Relaxed structures: Cd2SeTe

In Cd2SeTe, every Cd atom was replaced by Mg, Zn or Hg. Each began in the structure of Cd2SeTe, and the atoms and the lattice relaxed within its symmetry.

Cd2SeTe (R3m), relaxed in PBEsol+D3(BJ) (VASP):
{"group": "R3m", "cell": {"a": 4.402, "c": 21.561}, "sites": [["Cd", "3a", 0, 0, 0.5052], ["Cd", "3a", 0, 0, 0.9947], ["Se", "3a", 0, 0, 0.8738], ["Te", "3a", 0, 0, 0.3763]]}

Cd2SeTe (R3m), relaxed in r2SCAN+SOC (our DFT code):
{"group": "R3m", "cell": {"a": 4.487, "c": 21.988}, "sites": [["Cd", "3a", 0, 0, 0.5051], ["Cd", "3a", 0, 0, 0.9947], ["Se", "3a", 0, 0, 0.8741], ["Te", "3a", 0, 0, 0.3761]]}

Mg2SeTe (R3m), relaxed in r2SCAN+SOC (our DFT code):
{"group": "R3m", "cell": {"a": 4.384, "c": 21.547}, "sites": [["Mg", "3a", 0, 0, 0.0065], ["Mg", "3a", 0, 0, 0.494], ["Se", "3a", 0, 0, 0.126], ["Te", "3a", 0, 0, 0.6236]]}

Zn2SeTe (R3m), relaxed in r2SCAN+SOC (our DFT code):
{"group": "R3m", "cell": {"a": 4.171, "c": 20.411}, "sites": [["Se", "3a", 0, 0, 0.8746], ["Te", "3a", 0, 0, 0.3756], ["Zn", "3a", 0, 0, 0.5051], ["Zn", "3a", 0, 0, 0.9947]]}

Hg2SeTe (R3m), relaxed in PBEsol+D3(BJ) (VASP):
{"group": "R3m", "cell": {"a": 4.428, "c": 21.685}, "sites": [["Hg", "3a", 0, 0, 0.0049], ["Hg", "3a", 0, 0, 0.4954], ["Se", "3a", 0, 0, 0.1258], ["Te", "3a", 0, 0, 0.6239]]}

Hg2SeTe (R3m), relaxed in r2SCAN+SOC (our DFT code):
{"group": "R3m", "cell": {"a": 4.498, "c": 22.023}, "sites": [["Hg", "3a", 0, 0, 0.0048], ["Hg", "3a", 0, 0, 0.4955], ["Se", "3a", 0, 0, 0.1255], ["Te", "3a", 0, 0, 0.6241]]}

Hg2SeTe (R3m), held on the lattice of Cd2SeTe, relaxed in r2SCAN (our DFT code):
{"group": "R3m", "cell": {"a": 4.488, "c": 21.989}, "sites": [["Hg", "3a", 0, 0, 0.0048], ["Hg", "3a", 0, 0, 0.4956], ["Se", "3a", 0, 0, 0.1255], ["Te", "3a", 0, 0, 0.624]]}

Hg2SeTe (R3m), held on the lattice of Cd2SeTe, relaxed in r2SCAN+SOC (our DFT code):
{"group": "R3m", "cell": {"a": 4.487, "c": 21.988}, "sites": [["Hg", "3a", 0, 0, 0.0049], ["Hg", "3a", 0, 0, 0.4955], ["Se", "3a", 0, 0, 0.1255], ["Te", "3a", 0, 0, 0.6241]]}

Hg2SeTe (R3m), held on the lattice of Cd2SeTe, relaxed in LDA (CP2K):
{"group": "R3m", "cell": {"a": 4.418, "c": 21.633}, "sites": [["Hg", "3a", 0, 0, 0.505], ["Hg", "3a", 0, 0, 0.9947], ["Se", "3a", 0, 0, 0.8741], ["Te", "3a", 0, 0, 0.3762]]}
